Ca2Ni3Si2 (Pmma)

The starting structure is that of Ca2Ni3Ge2 (Pmma), with Ge replaced by Si.

Method
VASP relaxed the atoms and the lattice in PBE, with PBE PAW potentials (Si, Ca_pv, Ni_pv), a 520 eV cutoff, Gaussian smearing of 0.1 eV and 3×7×4 k-points along the computed cell's own vectors. The spins are collinear and spin–orbit coupling is left out, so no moment has an orbital part. An atom's moment is the part within a sphere round it, so the atoms' moments needn't add up to the cell's.

Computing times, on virtual CPUs of a shared server
Method | k-points | Work | Runs | Total CPU time
PBE (VASP) | 3×7×4 | 1 cell of 14 atoms, relaxed | 6 | 6.5 h
A total includes any relaxation, mostly from another method's geometry, and further runs for band edges, spin states, other properties or references, whose cells and meshes can differ.

The PBE formation energy is against the pure elements, each relaxed by the same method, and has no fitted corrections. In a test on known compounds, such values lay typically 0.05 eV per atom from measured enthalpies, and over 0.18 in one case of ten. It doesn't show whether the crystal is stable against other compounds.

Structure
The crystal is orthorhombic (Pmma). Its 14-atom cell in fractional coordinates:
a, b, c = 9.033, 3.895, 6.922 Å; α, β, γ = 90°, 90°, 90°
Si 0.25 0 0.3835
Si 0.75 0 0.6165
Si 0 0.5 0
Si 0.5 0.5 0
Ca 0.25 0 0.8247
Ca 0.75 0 0.1753
Ca 0 0.5 0.5
Ca 0.5 0.5 0.5
Ni 0.25 0.5 0.1807
Ni 0.75 0.5 0.8193
Ni 0.0703 0 0.1536
Ni 0.9297 0 0.8464
Ni 0.4297 0 0.1536
Ni 0.5703 0 0.8464

Spin moments in μB, in the same order of atoms:
PBE: 0.00 0.00 0.00 0.00 0.00 0.00 0.00 0.00 0.00 0.00 0.00 0.00 0.00 0.00

Results
Net spin moment of the 14-atom cell: PBE gives 0.00 μB
Formation energy: PBE gives −0.556 eV/atom
Volume: PBE gives 17.40 Å³ per atom

In PBE the state given has no atom with a moment of 0.1 μB or more, and no gap or one of under 0.1 eV. Its spins started with sizes of 1.5 μB on Ni. The crystal was first relaxed from a start with parallel spins, and two other patterns of signs were then tried at that geometry. Both ended with much the same moments as the first. An order that wasn't tried may lie lower. The relaxation kept the symmetry of the atoms and their starting spins. Any distortions of under 0.02 Å were then averaged out.